Relaxed structures: In2ClI

In In2ClI, every In atom was replaced by Li, Au or Tl. Each began in the structure of In2ClI, and the atoms and the lattice relaxed within its symmetry.

Li2ClI (Amm2), unstable to distortion according to a learned potential, relaxed in rev-vdW-DF2 (VASP):
{"group": "Amm2", "cell": {"a": 3.877, "b": 3.831, "c": 12.943}, "sites": [["Cl", "2a", 0, 0, 0.145], ["I", "2b", 0.5, 0, 0.8785], ["Li", "2a", 0, 0, 0.3259], ["Li", "2b", 0.5, 0, 0.6506]]}

Au2ClI (Amm2), unstable to distortion according to a learned potential, relaxed in rev-vdW-DF2 (VASP):
{"group": "Amm2", "cell": {"a": 3.968, "b": 4.413, "c": 10.566}, "sites": [["Au", "2a", 0, 0, 0.6018], ["Au", "2b", 0.5, 0, 0.4138], ["Cl", "2a", 0, 0, 0.8481], ["I", "2b", 0.5, 0, 0.1363]]}

Li2ClI (Amm2), held on the lattice of In2ClI, relaxed in rev-vdW-DF2 (VASP):
{"group": "Amm2", "cell": {"a": 4.688, "b": 4.677, "c": 12.301}, "sites": [["Cl", "2a", 0, 0, 0.1466], ["I", "2b", 0.5, 0, 0.8723], ["Li", "2a", 0, 0, 0.3289], ["Li", "2b", 0.5, 0, 0.6522]]}
